Relaxed structures: Cd2SnBr6

One point defect at a time was put into Cd2SnBr6: Br vacancy (next to 1 Cd and 2 Sn); Sn-on-Cd antisite; Sn vacancy. The perfect cell has 36 atoms. Its lattice was held, and the atoms relaxed.

A neutral Br vacancy (next to 1 Cd and 2 Sn) in Cd2SnBr6 (C2/m), 36-atom cell, spin-polarized, relaxed in r2SCAN+D3(BJ):
35
Lattice="-8.6038 6.111 -0.2526 -7.0257 -2.037 -8.1271 -1.5781 -8.148 7.8744" pbc="T T T"
Br -7.365 -3.759 -6.245
Cd -13.294 2.095 -5.669
Br -10.656 -2.02 -4.912
Br -10.617 2.022 -4.902
Br -13.754 0.057 -3.777
Br -5.086 -1.993 -3.486
Cd -11.025 -4.049 -3
Cd -11.043 0.013 -3.03
Cd -11.01 4.047 -2.999
Br -8.287 -3.991 -2.384
Br -8.269 3.969 -2.356
Br -8.319 0.007 -2.336
Br -11.521 -2.014 -1.185
Br -11.541 2.032 -1.169
Br -11.353 -5.992 -0.965
Br -2.774 -0.123 -0.718
Sn -8.549 -6.331 -0.529
Sn -8.669 -2.075 -0.204
Sn -8.695 2.053 -0.226
Br -14.317 -4.009 0.422
Br -5.844 2.053 0.617
Br -5.672 -6.142 0.709
Br -5.832 -2.078 0.673
Br -8.895 -4.387 1.646
Br -8.955 -8.136 1.731
Br -8.981 -0.037 2.018
Cd -6.193 -4.155 2.549
Cd -6.295 0 2.516
Cd -6.165 -8.117 2.552
Br -12.05 -2.063 3.1
Br -3.49 -4.049 3.33
Br -6.684 -2.108 4.401
Br -6.481 -6.136 4.486
Cd -3.694 -6.117 5.306
Sn -10.144 -1.801 7.351

A neutral Br vacancy (next to 1 Cd and 2 Sn) in Cd2SnBr6 (C2/m), 36-atom cell, spin-polarized, relaxed in rVV10:
35
Lattice="-8.587 6.2046 -0.3489 -7.1001 -2.0682 -8.2244 -1.4869 -8.2728 7.8755" pbc="T T T"
Br -7.469 -3.84 -6.297
Br -7.458 0.01 -6.173
Cd -13.33 2.112 -5.812
Br -10.636 -2.051 -5.054
Br -10.609 2.046 -5.05
Br -13.81 0.037 -3.89
Br -5.152 -2.042 -3.513
Cd -11.039 -4.124 -3.121
Cd -11.045 0.009 -3.147
Cd -11.011 4.12 -3.127
Br -8.24 -4.073 -2.506
Br -8.264 -0.003 -2.452
Br -11.537 -2.048 -1.27
Br -11.536 2.058 -1.251
Br -11.392 -6.089 -1.09
Br -2.831 -0.129 -0.748
Sn -8.509 -6.396 -0.594
Sn -8.653 -2.101 -0.302
Sn -8.652 2.085 -0.327
Br -14.269 -4.09 0.217
Br -5.756 2.084 0.539
Br -5.644 -6.228 0.59
Br -5.772 -2.101 0.58
Br -8.912 -4.441 1.6
Br -8.99 -0.004 1.913
Cd -6.147 -8.243 2.493
Cd -6.164 -4.206 2.491
Cd -6.243 0.001 2.451
Br -11.971 -2.123 2.879
Br -3.421 -4.074 3.221
Br -6.459 -6.222 4.439
Br -6.679 -2.109 4.369
Cd -3.585 -6.213 5.236
Br -9.705 -4.202 5.375
Sn -10.016 -1.865 7.279

A neutral Sn-on-Cd antisite in Cd2SnBr6 (C2/m), 36-atom cell, relaxed in r2SCAN+D3(BJ):
36
Lattice="-8.6038 6.111 -0.2526 -7.0257 -2.037 -8.1271 -1.5781 -8.148 7.8744" pbc="T T T"
Sn -7.064 -2.054 -8.049
Br -7.359 -4.116 -5.92
Br -7.34 0.019 -5.924
Cd -13.239 2.014 -5.618
Br -10.565 -1.999 -4.948
Br -10.548 2.002 -4.929
Br -13.656 0.01 -3.742
Br -5.062 -2.061 -3.503
Cd -10.961 -4.022 -3.049
Cd -10.971 -0.004 -3.029
Cd -10.974 4.023 -3.041
Br -16.479 -2.047 -2.356
Br -8.27 -4.041 -2.326
Br -8.274 -0.028 -2.321
Br -11.484 -6.037 -1.171
Br -11.547 -2.026 -1.204
Br -11.488 2.023 -1.173
Br -2.934 -0.077 -0.945
Sn -8.588 -6.1 -0.183
Sn -8.707 -2.03 -0.186
Sn -8.648 2.036 -0.195
Br -14.442 -4.135 0.331
Br -5.775 -6.098 0.641
Br -5.866 -1.986 0.563
Br -5.791 2.026 0.614
Br -8.923 -4.067 1.979
Br -8.98 0.025 1.965
Cd -6.22 -8.188 2.49
Cd -6.221 -4.025 2.477
Cd -6.238 0.012 2.508
Br -12.145 -2.25 2.785
Br -3.538 -3.861 3.045
Br -6.601 -6.11 4.368
Br -6.626 -2.025 4.369
Sn -3.81 -6.112 5.033
Br -9.85 -4.062 5.548

A neutral Sn-on-Cd antisite in Cd2SnBr6 (C2/m), 36-atom cell, relaxed in rVV10:
36
Lattice="-8.587 6.2046 -0.3489 -7.1001 -2.0682 -8.2244 -1.4869 -8.2728 7.8755" pbc="T T T"
Sn -7.132 -2.089 -8.162
Br -7.451 -4.159 -6.013
Br -7.464 0.01 -6.028
Cd -13.27 2.057 -5.792
Br -10.56 -2.038 -5.103
Br -10.542 2.041 -5.085
Br -13.706 0.015 -3.883
Br -5.125 -2.083 -3.525
Cd -10.969 -4.086 -3.168
Cd -10.978 -0.001 -3.162
Cd -10.982 4.087 -3.159
Br -16.5 -2.079 -2.661
Br -8.228 -4.101 -2.459
Br -8.233 -0.019 -2.457
Br -11.557 -2.05 -1.294
Br -11.506 2.048 -1.263
Br -11.48 -6.099 -1.214
Br -2.941 -0.104 -0.886
Sn -8.571 -6.188 -0.302
Sn -8.683 -2.059 -0.292
Sn -8.621 2.064 -0.315
Br -14.333 -4.169 0.165
Br -5.791 -2.037 0.488
Br -5.719 2.059 0.515
Br -5.692 -6.199 0.564
Br -8.943 -4.14 1.869
Br -8.98 0.02 1.878
Cd -6.2 -8.299 2.437
Cd -6.188 -4.109 2.422
Cd -6.197 0.008 2.435
Br -12.041 -2.249 2.665
Br -3.447 -3.952 3.013
Br -6.639 -6.207 4.335
Br -6.598 -2.07 4.34
Sn -3.76 -6.206 5.024
Br -9.718 -4.14 5.411

A neutral Sn vacancy in Cd2SnBr6 (C2/m), 36-atom cell, relaxed in r2SCAN+D3(BJ):
35
Lattice="-8.6038 6.111 -0.2526 -7.0257 -2.037 -8.1271 -1.5781 -8.148 7.8744" pbc="T T T"
Br -7.38 -3.99 -6.023
Cd -13.308 2.131 -5.709
Br -10.634 2.117 -4.857
Br -10.535 -2.08 -4.833
Br -13.635 -0.021 -3.751
Br -5.133 -2.024 -3.466
Cd -10.994 -4.059 -2.973
Cd -10.983 0.083 -3.026
Cd -11.007 4.15 -2.935
Br -8.278 0.029 -2.473
Br -8.227 -4.433 -2.202
Br -8.233 -8.082 -2.075
Br -11.326 -2.035 -1.101
Br -11.488 2.04 -1.105
Br -11.219 -6.113 -0.889
Br -2.943 0.055 -0.948
Sn -8.497 -1.844 -0.353
Sn -8.614 -6.265 -0.271
Sn -8.625 2.397 -0.25
Br -6.019 -6.12 0.353
Br -14.39 -4.039 0.362
Br -5.737 2.062 0.65
Br -5.653 -2.105 0.776
Br -9.023 -8.01 1.586
Br -8.997 -4.325 1.56
Br -8.887 -0.164 1.876
Cd -6.262 -8.293 2.432
Cd -6.19 0.037 2.512
Cd -6.246 -4.055 2.554
Br -12.156 -2.019 2.897
Br -3.55 -4.161 3.398
Br -6.68 -6.149 4.197
Br -6.63 -2.088 4.476
Cd -3.934 -6.268 5.136
Br -9.913 -3.945 5.566

A neutral Sn vacancy in Cd2SnBr6 (C2/m), 36-atom cell, relaxed in rVV10:
35
Lattice="-8.587 6.2046 -0.3489 -7.1001 -2.0682 -8.2244 -1.4869 -8.2728 7.8755" pbc="T T T"
Br -7.478 -4.061 -6.068
Cd -13.352 2.167 -5.868
Br -10.525 -2.103 -5.012
Br -10.633 2.14 -5.014
Br -13.679 -0.017 -3.89
Br -5.174 -2.053 -3.48
Cd -11.01 -4.117 -3.12
Cd -10.986 0.075 -3.149
Cd -10.989 4.21 -3.055
Br -8.235 0.031 -2.555
Br -8.194 -4.461 -2.335
Br -8.19 -8.217 -2.218
Br -11.393 -2.075 -1.219
Br -11.493 2.051 -1.183
Br -11.265 -6.202 -1.007
Br -2.931 0.047 -0.932
Sn -8.6 -6.372 -0.362
Sn -8.511 -1.92 -0.417
Sn -8.589 2.409 -0.352
Br -14.353 -4.106 0.16
Br -5.94 -6.204 0.286
Br -5.679 2.1 0.529
Br -5.633 -2.131 0.652
Br -9.023 -8.16 1.537
Br -9.003 -4.383 1.541
Br -8.895 -0.082 1.792
Cd -6.211 -8.422 2.371
Cd -6.149 0.048 2.433
Cd -6.208 -4.126 2.49
Br -12.05 -2.048 2.728
Br -3.47 -4.219 3.322
Br -6.645 -6.249 4.186
Br -6.617 -2.108 4.417
Cd -3.868 -6.365 5.106
Br -9.765 -4.005 5.403
